Relaxed structures: Cu3BiSe4

In Cu3BiSe4, one Bi atom in 4 was replaced by Zr, Sn or W. All runs used one cell of 32 atoms, in which the atoms and the lattice relaxed.

Cu3BiSe4 (I-42m), relaxed in PBEsol:
{"group": "I-42m", "cell": {"a": 5.681, "c": 11.285}, "sites": [["Bi", "2a", 0, 0, 0], ["Cu", "2b", 0, 0, 0.5], ["Cu", "4d", 0, 0.5, 0.25], ["Se", "8i", 0.2198, 0.2198, 0.6394]]}

Cu3BiSe4 (I-42m), relaxed in HSE06:
{"group": "I-42m", "cell": {"a": 5.732, "c": 11.474}, "sites": [["Bi", "2a", 0, 0, 0], ["Cu", "2b", 0, 0, 0.5], ["Cu", "4d", 0, 0.5, 0.25], ["Se", "8i", 0.2304, 0.2304, 0.6352]]}

Zr substituting for Bi in Cu3BiSe4 (I-42m), 1 in 4, relaxed in r2SCAN:
{"group": "I-4m2", "cell": {"a": 8.068, "c": 22.736}, "sites": [["Bi", "2b", 0, 0, 0.5], ["Bi", "2c", 0, 0.5, 0.25], ["Bi", "2d", 0, 0.5, 0.75], ["Cu", "4e", 0, 0, 0.2513], ["Cu", "4f", 0, 0.5, 0.5015], ["Cu", "16j", 0.2482, 0.2494, 0.8757], ["Se", "8i", 0, 0.2204, 0.8186], ["Se", "8i", 0, 0.2249, 0.3202], ["Se", "8i", 0, 0.263, 0.064], ["Se", "8i", 0, 0.2771, 0.5697], ["Zr", "2a", 0, 0, 0]]}

Zr substituting for Bi in Cu3BiSe4 (I-42m), 1 in 4, relaxed in PBEsol:
{"group": "I-4m2", "cell": {"a": 7.993, "c": 22.553}, "sites": [["Bi", "2b", 0, 0, 0.5], ["Bi", "2c", 0, 0.5, 0.25], ["Bi", "2d", 0, 0.5, 0.75], ["Cu", "4e", 0, 0, 0.2517], ["Cu", "4f", 0, 0.5, 0.5007], ["Cu", "16j", 0.2482, 0.2488, 0.8759], ["Se", "8i", 0, 0.218, 0.819], ["Se", "8i", 0, 0.223, 0.3209], ["Se", "8i", 0, 0.2643, 0.0644], ["Se", "8i", 0, 0.28, 0.5702], ["Zr", "2a", 0, 0, 0]]}

Zr substituting for Bi in Cu3BiSe4 (I-42m), 1 in 4, relaxed in HSE06:
{"group": "I-4m2", "cell": {"a": 8.081, "c": 22.896}, "sites": [["Bi", "2b", 0, 0, 0.5], ["Bi", "2c", 0, 0.5, 0.25], ["Bi", "2d", 0, 0.5, 0.75], ["Cu", "4e", 0, 0, 0.2489], ["Cu", "4f", 0, 0.5, 0.5012], ["Cu", "16j", 0.249, 0.2508, 0.1241], ["Se", "8i", 0, 0.2303, 0.3172], ["Se", "8i", 0, 0.2317, 0.8183], ["Se", "8i", 0, 0.259, 0.064], ["Se", "8i", 0, 0.2682, 0.568], ["Zr", "2a", 0, 0, 0]]}

Sn substituting for Bi in Cu3BiSe4 (I-42m), 1 in 4, relaxed in r2SCAN:
{"group": "I-4m2", "cell": {"a": 8.06, "c": 22.76}, "sites": [["Bi", "2b", 0, 0, 0.5], ["Bi", "2c", 0, 0.5, 0.25], ["Bi", "2d", 0, 0.5, 0.75], ["Cu", "4e", 0, 0, 0.2524], ["Cu", "4f", 0, 0.5, 0.5003], ["Cu", "16j", 0.2473, 0.2489, 0.8757], ["Se", "8i", 0, 0.2196, 0.8182], ["Se", "8i", 0, 0.2254, 0.321], ["Se", "8i", 0, 0.2649, 0.0649], ["Se", "8i", 0, 0.2793, 0.5695], ["Sn", "2a", 0, 0, 0]]}

Sn substituting for Bi in Cu3BiSe4 (I-42m), 1 in 4, relaxed in PBEsol:
{"group": "I-4m2", "cell": {"a": 7.992, "c": 22.574}, "sites": [["Bi", "2b", 0, 0, 0.5], ["Bi", "2c", 0, 0.5, 0.25], ["Bi", "2d", 0, 0.5, 0.75], ["Cu", "4e", 0, 0, 0.2524], ["Cu", "4f", 0, 0.5, 0.0005], ["Cu", "16j", 0.2476, 0.2487, 0.8757], ["Se", "8i", 0, 0.2178, 0.8187], ["Se", "8i", 0, 0.2233, 0.3214], ["Se", "8i", 0, 0.2674, 0.0659], ["Se", "8i", 0, 0.2818, 0.5698], ["Sn", "2a", 0, 0, 0]]}

Sn substituting for Bi in Cu3BiSe4 (I-42m), 1 in 4, relaxed in HSE06:
{"group": "I-4m2", "cell": {"a": 8.083, "c": 22.846}, "sites": [["Bi", "2b", 0, 0, 0.5], ["Bi", "2c", 0, 0.5, 0.25], ["Bi", "2d", 0, 0.5, 0.75], ["Cu", "4e", 0, 0, 0.2502], ["Cu", "4f", 0, 0.5, 0.5008], ["Cu", "16j", 0.2481, 0.2493, 0.1241], ["Se", "8i", 0, 0.2307, 0.818], ["Se", "8i", 0, 0.2314, 0.318], ["Se", "8i", 0, 0.2599, 0.0644], ["Se", "8i", 0, 0.2688, 0.5679], ["Sn", "2a", 0, 0, 0]]}

W substituting for Bi in Cu3BiSe4 (I-42m), 1 in 4, relaxed in r2SCAN:
{"group": "I-4m2", "cell": {"a": 8.012, "c": 22.864}, "sites": [["Bi", "2b", 0, 0, 0.5], ["Bi", "2c", 0, 0.5, 0.25], ["Bi", "2d", 0, 0.5, 0.75], ["Cu", "4e", 0, 0, 0.258], ["Cu", "4f", 0, 0.5, 0.0001], ["Cu", "16j", 0.2415, 0.2505, 0.8754], ["Se", "8i", 0, 0.2115, 0.8156], ["Se", "8i", 0, 0.2323, 0.3243], ["Se", "8i", 0, 0.2431, 0.0594], ["Se", "8i", 0, 0.2805, 0.5691], ["W", "2a", 0, 0, 0]]}

W substituting for Bi in Cu3BiSe4 (I-42m), 1 in 4, relaxed in PBEsol:
{"group": "I-4m2", "cell": {"a": 7.914, "c": 22.762}, "sites": [["Bi", "2b", 0, 0, 0.5], ["Bi", "2c", 0, 0.5, 0.25], ["Bi", "2d", 0, 0.5, 0.75], ["Cu", "4e", 0, 0, 0.2589], ["Cu", "4f", 0, 0.5, 0.0016], ["Cu", "16j", 0.241, 0.2488, 0.876], ["Se", "8i", 0, 0.2081, 0.8158], ["Se", "8i", 0, 0.2304, 0.3251], ["Se", "8i", 0, 0.2452, 0.0601], ["Se", "8i", 0, 0.2841, 0.5695], ["W", "2a", 0, 0, 0]]}

W substituting for Bi in Cu3BiSe4 (I-42m), 1 in 4, relaxed in HSE06:
{"group": "I-4m2", "cell": {"a": 8.111, "c": 22.715}, "sites": [["Bi", "2b", 0, 0, 0.5], ["Bi", "2c", 0, 0.5, 0.25], ["Bi", "2d", 0, 0.5, 0.75], ["Cu", "4e", 0, 0, 0.2562], ["Cu", "4f", 0, 0.5, 0.5019], ["Cu", "16j", 0.2433, 0.2522, 0.8743], ["Se", "8i", 0, 0.2213, 0.8153], ["Se", "8i", 0, 0.238, 0.0589], ["Se", "8i", 0, 0.2391, 0.3217], ["Se", "8i", 0, 0.2701, 0.5675], ["W", "2a", 0, 0, 0]]}
